Relaxed structures: TaSi2CGe2

Biaxial strain was applied to TaSi2CGe2 in the (0001) plane. Positive strain is tensile. Indices refer to the conventional cell of the ordered crystal (P3m1). The atoms and the rest of the lattice relaxed, so that the only stress is the imposed one.

TaSi2CGe2 (P3m1), unstable to distortion according to a learned potential, relaxed in PBE (VASP):
{"group": "P3m1", "cell": {"a": 3.538, "c": 19.926}, "sites": [["C", "1a", 0, 0, 0.1626], ["C", "1a", 0, 0, 0.8526], ["Ge", "1a", 0, 0, 0.4829], ["Ge", "1b", "1/3", "2/3", 0.0064], ["Ge", "1b", "1/3", "2/3", 0.3106], ["Ge", "1b", "1/3", "2/3", 0.6563], ["Si", "1a", 0, 0, 0.066], ["Si", "1a", 0, 0, 0.3635], ["Si", "1b", "1/3", "2/3", 0.1897], ["Si", "1b", "1/3", "2/3", 0.5373], ["Ta", "1a", 0, 0, 0.7494], ["Ta", "1b", "1/3", "2/3", 0.8727]]}

TaSi2CGe2 (P3m1), -1.5% biaxial strain in the (0001) plane, relaxed in PBE (VASP):
{"group": "P3m1", "cell": {"a": 3.485, "c": 20.085}, "sites": [["C", "1a", 0, 0, 0.1631], ["C", "1a", 0, 0, 0.8511], ["Ge", "1a", 0, 0, 0.4824], ["Ge", "1b", "1/3", "2/3", 0.0063], ["Ge", "1b", "1/3", "2/3", 0.3097], ["Ge", "1b", "1/3", "2/3", 0.656], ["Si", "1a", 0, 0, 0.0671], ["Si", "1a", 0, 0, 0.3641], ["Si", "1b", "1/3", "2/3", 0.1898], ["Si", "1b", "1/3", "2/3", 0.5382], ["Ta", "1a", 0, 0, 0.7487], ["Ta", "1b", "1/3", "2/3", 0.8736]]}

TaSi2CGe2 (P3m1), -3% biaxial strain in the (0001) plane, relaxed in PBE (VASP):
{"group": "P3m1", "cell": {"a": 3.432, "c": 20.272}, "sites": [["C", "1a", 0, 0, 0.1634], ["C", "1a", 0, 0, 0.8493], ["Ge", "1a", 0, 0, 0.4818], ["Ge", "1b", "1/3", "2/3", 0.0062], ["Ge", "1b", "1/3", "2/3", 0.3084], ["Ge", "1b", "1/3", "2/3", 0.6561], ["Si", "1a", 0, 0, 0.0684], ["Si", "1a", 0, 0, 0.3648], ["Si", "1b", "1/3", "2/3", 0.1896], ["Si", "1b", "1/3", "2/3", 0.5395], ["Ta", "1a", 0, 0, 0.7478], ["Ta", "1b", "1/3", "2/3", 0.8747]]}

TaSi2CGe2 (P3m1), -4.5% biaxial strain in the (0001) plane, relaxed in PBE (VASP):
{"group": "P3m1", "cell": {"a": 3.378, "c": 20.502}, "sites": [["C", "1a", 0, 0, 0.1636], ["C", "1a", 0, 0, 0.8477], ["Ge", "1a", 0, 0, 0.4804], ["Ge", "1b", "1/3", "2/3", 0.0061], ["Ge", "1b", "1/3", "2/3", 0.3068], ["Ge", "1b", "1/3", "2/3", 0.6562], ["Si", "1a", 0, 0, 0.0697], ["Si", "1a", 0, 0, 0.3656], ["Si", "1b", "1/3", "2/3", 0.1895], ["Si", "1b", "1/3", "2/3", 0.541], ["Ta", "1a", 0, 0, 0.7473], ["Ta", "1b", "1/3", "2/3", 0.8762]]}

TaSi2CGe2 (P3m1), -4.5% biaxial strain in the (0001) plane, other dimensions held, relaxed in PBE (VASP):
{"group": "P3m1", "cell": {"a": 3.378, "c": 19.926}, "sites": [["C", "1a", 0, 0, 0.1643], ["C", "1a", 0, 0, 0.8493], ["Ge", "1a", 0, 0, 0.4809], ["Ge", "1b", "1/3", "2/3", 0.0063], ["Ge", "1b", "1/3", "2/3", 0.3073], ["Ge", "1b", "1/3", "2/3", 0.6554], ["Si", "1a", 0, 0, 0.069], ["Si", "1a", 0, 0, 0.365], ["Si", "1b", "1/3", "2/3", 0.1893], ["Si", "1b", "1/3", "2/3", 0.5399], ["Ta", "1a", 0, 0, 0.7471], ["Ta", "1b", "1/3", "2/3", 0.876]]}
